Relaxed structures: NaAg2

One point defect at a time was put into NaAg2: Na vacancy; Ag vacancy; O interstitial. The perfect cell has 24 atoms. Its lattice was held, and the atoms relaxed.

A neutral Na vacancy in NaAg2 (Fd-3m), 24-atom cell, relaxed in PBE (VASP):
{"group": "P-43m", "cell": {"a": 8.02}, "sites": [["Ag", "4e", 0.1246, 0.1246, 0.8754], ["Ag", "12i", 0.1222, 0.3733, 0.6267], ["Na", "3d", 0, 0, 0.5], ["Na", "4e", 0.2623, 0.2623, 0.2623]]}

A neutral Ag vacancy in NaAg2 (Fd-3m), 24-atom cell, relaxed in PBE (VASP):
{"group": "R-3m", "cell": {"a": 11.342, "c": 13.891}, "sites": [["Ag", "9e", 0, 0.5, 0], ["Ag", "18g", 0, 0.2516, 0.5], ["Ag", "18h", 0.0822, 0.1645, 0.1667], ["Na", "6c", 0, 0, 0.3753], ["Na", "18h", 0.0012, 0.5006, 0.6246]]}

A neutral O interstitial in NaAg2 (Fd-3m), 24-atom cell, relaxed in PBE (VASP):
25
Lattice="0 0 8.0202 8.0202 0 0 0 8.0202 0" pbc="T T T"
Na 4.013 0.005 0
Na 0.039 4.013 0.039
Ag 0.997 1.022 0.997
Ag 2.991 3.038 0.979
Ag 5.047 5.011 0.96
Ag 7.033 7.035 0.999
Na 6.012 1.98 1.977
Na 2.026 6.016 2.026
Ag 5.019 7.095 2.909
Ag 2.986 1.047 2.986
Ag 0.979 3.038 2.991
Ag 7.01 5.023 3.003
Na 0 0.005 4.013
Na 3.974 3.841 3.974
O 4.646 5.767 4.646
Ag 4.982 1.056 4.982
Ag 7.037 2.975 5.008
Ag 0.96 5.011 5.047
Ag 2.909 7.095 5.019
Na 1.977 1.98 6.012
Na 6.156 5.978 6.156
Ag 7.01 1.008 7.01
Ag 5.008 2.975 7.037
Ag 3.003 5.023 7.01
Ag 0.999 7.035 7.033
